Relaxed structures: Nb4Ni3P8

In Nb4Ni3P8, every Ni atom was replaced by Pd, Ir or Pt. Each began in the structure of Nb4Ni3P8, and the atoms and the lattice relaxed within its symmetry.

Nb4Pt3P8 (P-4m2), held on the lattice of Nb4Ni3P8, relaxed in PBE (GPAW):
{"group": "P-4m2", "cell": {"a": 3.502, "c": 17.255}, "sites": [["Nb", "2g", 0, 0.5, 0.3493], ["Nb", "2g", 0, 0.5, 0.8623], ["P", "2e", 0, 0, 0.2434], ["P", "2f", 0.5, 0.5, 0.2441], ["P", "2g", 0, 0.5, 0.0878], ["P", "2g", 0, 0.5, 0.6033], ["Pt", "1b", 0.5, 0.5, 0], ["Pt", "1c", 0.5, 0.5, 0.5], ["Pt", "1d", 0, 0, 0.5]]}
